Relaxed structures: Pb2Hg2S3Se

Hydrostatic pressure was applied to Pb2Hg2S3Se. The atoms and the lattice relaxed at each pressure.

Pb2Hg2S3Se (P3m1), at 1.5 GPa, relaxed in PBEsol (VASP):
{"group": "P3m1", "cell": {"a": 4.207, "c": 15.382}, "sites": [["Hg", "1a", 0, 0, 0.7376], ["Hg", "1c", "2/3", "1/3", 0.5251], ["Pb", "1a", 0, 0, 0.2637], ["Pb", "1c", "2/3", "1/3", 0.9888], ["S", "1a", 0, 0, 0.906], ["S", "1c", "2/3", "1/3", 0.1781], ["S", "1c", "2/3", "1/3", 0.692], ["Se", "1a", 0, 0, 0.4627]]}

Pb2Hg2S3Se (P3m1), at 3 GPa, relaxed in PBEsol (VASP):
{"group": "P3m1", "cell": {"a": 4.148, "c": 15.341}, "sites": [["Hg", "1a", 0, 0, 0.7388], ["Hg", "1c", "2/3", "1/3", 0.5259], ["Pb", "1a", 0, 0, 0.2646], ["Pb", "1c", "2/3", "1/3", 0.9901], ["S", "1a", 0, 0, 0.9055], ["S", "1c", "2/3", "1/3", 0.1772], ["S", "1c", "2/3", "1/3", 0.6912], ["Se", "1a", 0, 0, 0.4608]]}

Pb2Hg2S3Se (P3m1), at 4.5 GPa, relaxed in PBEsol (VASP):
{"group": "P3m1", "cell": {"a": 4.089, "c": 15.342}, "sites": [["Hg", "1a", 0, 0, 0.7403], ["Hg", "1c", "2/3", "1/3", 0.5268], ["Pb", "1a", 0, 0, 0.2653], ["Pb", "1c", "2/3", "1/3", 0.9915], ["S", "1a", 0, 0, 0.905], ["S", "1c", "2/3", "1/3", 0.1762], ["S", "1c", "2/3", "1/3", 0.6902], ["Se", "1a", 0, 0, 0.4588]]}
